Crystal record: GdGaOSe2 (Pca21)

The starting structure is that of LaGaOSe2 (Pca21), with La replaced by Gd.

VASP relaxed the atoms and the lattice in PBE+U, with PBE PAW potentials (O, Ga_d, Se, Gd), a 520 eV cutoff, Gaussian smearing of 0.05 eV, U = 6 eV on Gd f and 4×2×4 k-points along the computed cell's own vectors. The spins are collinear and spin–orbit coupling is left out, so no moment has an orbital part. An atom's moment is the part within a sphere round it, so the atoms' moments needn't add up to the cell's. In a test, a search of spin orders like the one below ended with antiparallel spins for three in four known antiferromagnets, and with parallel ones for seven in eight ferromagnets.

Computing times, on virtual CPUs of a shared server
Method | k-points | Work | Runs | Total CPU time
PBE+U (VASP) | 4×2×4 | 1 cell of 20 atoms, relaxed | 7 | 14 h
A total includes any relaxation, mostly from another method's geometry, and further runs for band edges, spin states, other properties or references, whose cells and meshes can differ.

The PBE+U formation energy is against the pure elements, each relaxed by the same method. It includes the fitted corrections of Wang et al. (2021) that the Materials Project uses: −0.687 eV for each O and −0.472 eV for each Se. In a test on known compounds, such values lay typically 0.05 eV per atom from measured enthalpies, and over 0.18 in one case of ten. It doesn't show whether the crystal is stable against other compounds.

The crystal is orthorhombic (Pca21). Its 20-atom cell in POSCAR format:
GdGaOSe2
1.0
5.7636 0 0
0 12.5754 0
0 0 5.7874
O Ga Se Gd
4 4 8 4
Direct
0.2504 0.9984 0.0012
0.7504 0.0016 0.0012
0.7496 0.0016 0.5012
0.2496 0.9984 0.5012
0.0689 0.3936 0.6657
0.9311 0.6064 0.1657
0.5689 0.6064 0.6657
0.4311 0.3936 0.1657
0.9969 0.2131 0.752
0.0111 0.4157 0.2465
0.5031 0.2131 0.252
0.4889 0.4157 0.7465
0.5111 0.5843 0.2465
0.9889 0.5843 0.7465
0.4969 0.7869 0.752
0.0031 0.7869 0.252
0.4966 0.0887 0.754
0.0034 0.0887 0.254
0.5034 0.9113 0.254
0.9966 0.9113 0.754

Spin moments in μB, in the same order of atoms:
PBE+U: 0.00 0.00 0.00 0.00 0.00 0.00 0.00 0.00 −0.02 0.00 −0.02 0.00 0.00 0.00 0.02 0.02 6.85 6.85 −6.85 −6.85

Net spin moment of the 20-atom cell: PBE+U gives 0.00 μB
Formation energy: PBE+U gives −2.078 eV/atom
Volume: PBE+U gives 20.97 Å³ per atom

In PBE+U the state given has antiparallel spins that cancel, and a gap at the computed k-points. Its spins started with sizes of 7 μB on Gd. The crystal was first relaxed from a start with parallel spins, and two other patterns of signs were then tried at that geometry. The lower lay 2 meV per atom of Gd below the first state, so it was relaxed in its turn and is the one given. The first had parallel spins, with a net moment of 28.00 μB for this cell. So small a difference leaves the true order open. The relaxation kept the symmetry of the atoms and their starting spins. Any distortions of under 0.02 Å were then averaged out.